Relaxed structures: MnAl

A uniaxial stress strained MnAl along [111]. Positive strain is tensile. The atoms and the rest of the lattice relaxed, so that the only stress is the imposed one.

MnAl (Pm-3m), spin-polarized, relaxed in WC (Quantum ESPRESSO):
{"group": "Pm-3m", "cell": {"a": 2.917}, "sites": [["Al", "1b", 0.5, 0.5, 0.5], ["Mn", "1a", 0, 0, 0]]}

MnAl (Pm-3m), spin-polarized, relaxed in TM (VASP):
{"group": "Pm-3m", "cell": {"a": 2.919}, "sites": [["Al", "1b", 0.5, 0.5, 0.5], ["Mn", "1a", 0, 0, 0]]}

MnAl (Pm-3m), spin-polarized, relaxed in LDA (CP2K):
{"group": "Pm-3m", "cell": {"a": 2.872}, "sites": [["Al", "1b", 0.5, 0.5, 0.5], ["Mn", "1a", 0, 0, 0]]}

MnAl (Pm-3m), -1.5% uniaxial strain along [111], spin-polarized, relaxed in PBEsol (VASP):
{"group": "R-3m", "cell": {"a": 4.136, "c": 4.972}, "sites": [["Al", "3b", 0, 0, 0.5], ["Mn", "3a", 0, 0, 0]]}

MnAl (Pm-3m), -1.5% uniaxial strain along [111], spin-polarized, relaxed in WC (Quantum ESPRESSO):
{"group": "R-3m", "cell": {"a": 4.139, "c": 4.976}, "sites": [["Al", "3b", 0, 0, 0.5], ["Mn", "3a", 0, 0, 0]]}

MnAl (Pm-3m), -1.5% uniaxial strain along [111], spin-polarized, relaxed in r2SCAN (GPAW) (doubtful):
{"group": "R-3m", "cell": {"a": 4.287, "c": 5.164}, "sites": [["Al", "3b", 0, 0, 0.5], ["Mn", "3a", 0, 0, 0]]}

MnAl (Pm-3m), -1.5% uniaxial strain along [111], spin-polarized, relaxed in TM (VASP):
{"group": "R-3m", "cell": {"a": 4.145, "c": 4.981}, "sites": [["Al", "3b", 0, 0, 0.5], ["Mn", "3a", 0, 0, 0]]}

MnAl (Pm-3m), -1.5% uniaxial strain along [111], spin-polarized, relaxed in LDA (CP2K):
{"group": "R-3m", "cell": {"a": 4.076, "c": 4.9}, "sites": [["Al", "3b", 0, 0, 0.5], ["Mn", "3a", 0, 0, 0]]}

MnAl (Pm-3m), -0.75% uniaxial strain along [111], spin-polarized, relaxed in PBEsol (VASP):
{"group": "R-3m", "cell": {"a": 4.129, "c": 5.01}, "sites": [["Al", "3b", 0, 0, 0.5], ["Mn", "3a", 0, 0, 0]]}

MnAl (Pm-3m), -0.75% uniaxial strain along [111], spin-polarized, relaxed in WC (Quantum ESPRESSO):
{"group": "R-3m", "cell": {"a": 4.132, "c": 5.014}, "sites": [["Al", "3b", 0, 0, 0.5], ["Mn", "3a", 0, 0, 0]]}

MnAl (Pm-3m), -0.75% uniaxial strain along [111], spin-polarized, relaxed in r2SCAN (GPAW) (doubtful):
{"group": "R-3m", "cell": {"a": 4.284, "c": 5.203}, "sites": [["Al", "3b", 0, 0, 0.5], ["Mn", "3a", 0, 0, 0]]}

MnAl (Pm-3m), -0.75% uniaxial strain along [111], spin-polarized, relaxed in TM (VASP):
{"group": "R-3m", "cell": {"a": 4.135, "c": 5.018}, "sites": [["Al", "3b", 0, 0, 0.5], ["Mn", "3a", 0, 0, 0]]}

MnAl (Pm-3m), -0.75% uniaxial strain along [111], spin-polarized, relaxed in LDA (CP2K):
{"group": "R-3m", "cell": {"a": 4.069, "c": 4.937}, "sites": [["Al", "3b", 0, 0, 0.5], ["Mn", "3a", 0, 0, 0]]}

MnAl (Pm-3m), +0.75% uniaxial strain along [111], spin-polarized, relaxed in PBEsol (VASP):
{"group": "R-3m", "cell": {"a": 4.115, "c": 5.086}, "sites": [["Al", "3b", 0, 0, 0.5], ["Mn", "3a", 0, 0, 0]]}

MnAl (Pm-3m), +0.75% uniaxial strain along [111], spin-polarized, relaxed in WC (Quantum ESPRESSO):
{"group": "R-3m", "cell": {"a": 4.118, "c": 5.09}, "sites": [["Al", "3b", 0, 0, 0.5], ["Mn", "3a", 0, 0, 0]]}

MnAl (Pm-3m), +0.75% uniaxial strain along [111], spin-polarized, relaxed in r2SCAN (GPAW) (doubtful):
{"group": "R-3m", "cell": {"a": 4.276, "c": 5.282}, "sites": [["Al", "3b", 0, 0, 0.5], ["Mn", "3a", 0, 0, 0]]}

MnAl (Pm-3m), +0.75% uniaxial strain along [111], spin-polarized, relaxed in TM (VASP):
{"group": "R-3m", "cell": {"a": 4.121, "c": 5.094}, "sites": [["Al", "3b", 0, 0, 0.5], ["Mn", "3a", 0, 0, 0]]}

MnAl (Pm-3m), +0.75% uniaxial strain along [111], spin-polarized, relaxed in LDA (CP2K):
{"group": "R-3m", "cell": {"a": 4.055, "c": 5.012}, "sites": [["Al", "3b", 0, 0, 0.5], ["Mn", "3a", 0, 0, 0]]}

MnAl (Pm-3m), +1.5% uniaxial strain along [111], spin-polarized, relaxed in PBEsol (VASP):
{"group": "R-3m", "cell": {"a": 4.108, "c": 5.124}, "sites": [["Al", "3b", 0, 0, 0.5], ["Mn", "3a", 0, 0, 0]]}

MnAl (Pm-3m), +1.5% uniaxial strain along [111], spin-polarized, relaxed in WC (Quantum ESPRESSO):
{"group": "R-3m", "cell": {"a": 4.111, "c": 5.127}, "sites": [["Al", "3b", 0, 0, 0.5], ["Mn", "3a", 0, 0, 0]]}

MnAl (Pm-3m), +1.5% uniaxial strain along [111], spin-polarized, relaxed in r2SCAN (GPAW) (doubtful):
{"group": "R-3m", "cell": {"a": 4.272, "c": 5.321}, "sites": [["Al", "3b", 0, 0, 0.5], ["Mn", "3a", 0, 0, 0]]}

MnAl (Pm-3m), +1.5% uniaxial strain along [111], spin-polarized, relaxed in TM (VASP):
{"group": "R-3m", "cell": {"a": 4.114, "c": 5.132}, "sites": [["Al", "3b", 0, 0, 0.5], ["Mn", "3a", 0, 0, 0]]}

MnAl (Pm-3m), +1.5% uniaxial strain along [111], spin-polarized, relaxed in LDA (CP2K):
{"group": "R-3m", "cell": {"a": 4.049, "c": 5.049}, "sites": [["Al", "3b", 0, 0, 0.5], ["Mn", "3a", 0, 0, 0]]}

MnAl (Pm-3m), +1.5% uniaxial strain along [111], other dimensions held, spin-polarized, relaxed in PBEsol (VASP):
{"group": "R-3m", "cell": {"a": 4.122, "c": 5.124}, "sites": [["Al", "3b", 0, 0, 0.5], ["Mn", "3a", 0, 0, 0]]}

MnAl (Pm-3m), +1.5% uniaxial strain along [111], other dimensions held, spin-polarized, relaxed in WC (Quantum ESPRESSO):
{"group": "R-3m", "cell": {"a": 4.125, "c": 5.127}, "sites": [["Al", "3b", 0, 0, 0.5], ["Mn", "3a", 0, 0, 0]]}

MnAl (Pm-3m), +1.5% uniaxial strain along [111], other dimensions held, spin-polarized, relaxed in r2SCAN (GPAW) (doubtful):
{"group": "R-3m", "cell": {"a": 4.281, "c": 5.321}, "sites": [["Al", "3b", 0, 0, 0.5], ["Mn", "3a", 0, 0, 0]]}

MnAl (Pm-3m), +1.5% uniaxial strain along [111], other dimensions held, spin-polarized, relaxed in TM (VASP):
{"group": "R-3m", "cell": {"a": 4.129, "c": 5.132}, "sites": [["Al", "3b", 0, 0, 0.5], ["Mn", "3a", 0, 0, 0]]}

MnAl (Pm-3m), +1.5% uniaxial strain along [111], other dimensions held, spin-polarized, relaxed in LDA (CP2K):
{"group": "R-3m", "cell": {"a": 4.062, "c": 5.049}, "sites": [["Al", "3b", 0, 0, 0.5], ["Mn", "3a", 0, 0, 0]]}
